Relaxed structures: Al2PAs

One point defect at a time was put into Al2PAs: As vacancy; P-on-As antisite; Al vacancy (next to 3 As and 1 P). The perfect cell has 36 atoms. Its lattice was held, and the atoms relaxed.

A neutral As vacancy in Al2PAs (P3m1), 36-atom cell, spin-polarized, relaxed in PBE (GPAW):
{"group": "R3m", "cell": {"a": 11.9, "c": 19.556}, "sites": [["Al", "3a", 0, 0, 0.1136], ["Al", "3a", 0, 0, 0.4435], ["Al", "3a", 0, 0, 0.746], ["Al", "9b", 0.1835, 0.0917, 0.946], ["Al", "9b", 0.22, 0.4401, 0.2791], ["Al", "9b", 0.2211, 0.4422, 0.9485], ["Al", "18c", 0.0044, 0.3367, 0.7768], ["As", "3a", 0, 0, 0.24], ["As", "3a", 0, 0, 0.5717], ["As", "18c", 0.0104, 0.3423, 0.5706], ["P", "9b", 0.2174, 0.1087, 0.069], ["P", "9b", 0.2196, 0.4392, 0.4027], ["P", "9b", 0.2218, 0.4437, 0.0719]]}

A neutral P-on-As antisite in Al2PAs (P3m1), 36-atom cell, relaxed in PBE (GPAW):
{"group": "R3m", "cell": {"a": 11.9, "c": 19.556}, "sites": [["Al", "3a", 0, 0, 0.1087], ["Al", "3a", 0, 0, 0.442], ["Al", "3a", 0, 0, 0.7788], ["Al", "9b", 0.2168, 0.1084, 0.9458], ["Al", "9b", 0.2217, 0.1109, 0.6145], ["Al", "9b", 0.2222, 0.4444, 0.9472], ["Al", "18c", 0.0005, 0.3338, 0.7751], ["As", "3a", 0, 0, 0.2358], ["As", "3a", 0, 0, 0.5692], ["As", "18c", 0.0008, 0.3339, 0.5691], ["P", "3a", 0, 0, 0.9026], ["P", "9b", 0.2214, 0.1107, 0.0688], ["P", "9b", 0.2214, 0.1107, 0.7374], ["P", "9b", 0.2222, 0.1111, 0.4031]]}

A neutral Al vacancy (next to 3 As and 1 P) in Al2PAs (P3m1), 36-atom cell, spin-polarized, relaxed in PBE (GPAW):
{"group": "R3m", "cell": {"a": 11.9, "c": 19.556}, "sites": [["Al", "3a", 0, 0, 0.5025], ["Al", "3a", 0, 0, 0.8366], ["Al", "9b", 0.1098, 0.2196, 0.329], ["Al", "9b", 0.1107, 0.2214, 0.9992], ["Al", "9b", 0.111, 0.5555, 0.3302], ["Al", "18c", 0.005, 0.3378, 0.8363], ["As", "9b", 0.103, 0.2059, 0.1267], ["As", "9b", 0.1109, 0.2218, 0.7907], ["As", "9b", 0.111, 0.5555, 0.124], ["P", "3a", 0, 0, 0.2907], ["P", "3a", 0, 0, 0.625], ["P", "3a", 0, 0, 0.9584], ["P", "18c", 0.0002, 0.3338, 0.6255]]}
